Crystal record: Mn24Co4Al (I-43m)

The starting structure is that of Re24Al5 (I-43m), with the Al on one of its sites replaced by Co, and Re replaced by Mn.

Method
VASP relaxed the atoms and the lattice in PBE, with PBE PAW potentials (Al, Mn_pv, Co), a 520 eV cutoff, Gaussian smearing of 0.1 eV and 5×5×5 k-points along the computed cell's own vectors. The spins are collinear and spin–orbit coupling is left out, so no moment has an orbital part. An atom's moment is the part within a sphere round it, so the atoms' moments needn't add up to the cell's. In a test, such moments on V to Ni lay typically 0.2 to 0.4 μB from measured ordered moments. In a test, a search of spin orders like the one below ended with antiparallel spins for three in four known antiferromagnets, and with parallel ones for seven in eight ferromagnets.

Computing times, on virtual CPUs of a shared Intel Xeon server
Method | k-points | Work | Runs | Total CPU time
PBE (VASP) | 5×5×5 | 1 cell of 29 atoms, relaxed | 7 | 20 h
A total includes any relaxation, mostly from another method's geometry, and further runs for band edges, spin states, other properties or references, whose cells and meshes can differ.

The PBE formation energy is against the pure elements, each relaxed by the same method, and has no fitted corrections. In a test on known compounds, such values lay typically 0.05 eV per atom from measured enthalpies, and over 0.18 in one case of ten. It doesn't show whether the crystal is stable against other compounds.

Structure
The crystal is cubic (I-43m). Its 29-atom cell in JSON:
{"lattice_angstrom": [[-4.3031, 4.3031, 4.3031], [4.3031, -4.3031, 4.3031], [4.3031, 4.3031, -4.3031]], "species": ["Al", "Mn", "Mn", "Mn", "Mn", "Mn", "Mn", "Mn", "Mn", "Mn", "Mn", "Mn", "Mn", "Mn", "Mn", "Mn", "Mn", "Mn", "Mn", "Mn", "Mn", "Mn", "Mn", "Mn", "Mn", "Co", "Co", "Co", "Co"], "fractional": [[0.0, 0.0, 0.0], [0.3907, 0.6779, 0.0], [0.7127, 0.3221, 0.3221], [0.3907, 0.0, 0.6779], [0.6779, 0.3907, 0.0], [0.0, 0.3907, 0.6779], [0.3221, 0.7127, 0.3221], [0.3221, 0.3221, 0.7127], [0.0, 0.6779, 0.3907], [0.6779, 0.0, 0.3907], [0.6093, 0.6093, 0.2873], [0.2873, 0.6093, 0.6093], [0.6093, 0.2873, 0.6093], [0.3742, 0.1963, 0.0], [0.1779, 0.8037, 0.8037], [0.3742, 0.0, 0.1963], [0.1963, 0.3742, 0.0], [0.0, 0.3742, 0.1963], [0.8037, 0.1779, 0.8037], [0.8037, 0.8037, 0.1779], [0.0, 0.1963, 0.3742], [0.1963, 0.0, 0.3742], [0.6258, 0.6258, 0.8221], [0.8221, 0.6258, 0.6258], [0.6258, 0.8221, 0.6258], [0.6395, 0.0, 0.0], [0.0, 0.6395, 0.0], [0.0, 0.0, 0.6395], [0.3605, 0.3605, 0.3605]]}

Spin moments in μB, in the same order of atoms:
PBE: 0.00 0.86 0.88 0.88 0.86 0.88 0.88 −0.86 −0.88 −0.88 −0.86 −0.88 −0.88 −0.05 0.14 0.14 −0.05 0.14 0.14 0.05 −0.14 −0.14 0.05 −0.14 −0.14 1.03 1.03 −1.03 −1.03

Results
Property | Method and value
Net spin moment of the 29-atom cell | PBE gives 0.00 μB
Formation energy | PBE gives −0.005 eV/atom
Volume | PBE gives 10.99 Å³ per atom

In PBE the state given has antiparallel spins that cancel, and no gap or one of under 0.1 eV. Its spins started with sizes of 2.5 μB on Co. The crystal was first relaxed from a start with parallel spins, and two other patterns of signs were then tried at that geometry. The lower lay 2 meV per atom of Co below the first state, so it was relaxed in its turn and is the one given. The first had parallel spins, with a net moment of 4.62 μB for this cell. So small a difference leaves the true order open. The relaxation kept the symmetry of the atoms and their starting spins. Any distortions of under 0.02 Å were then averaged out.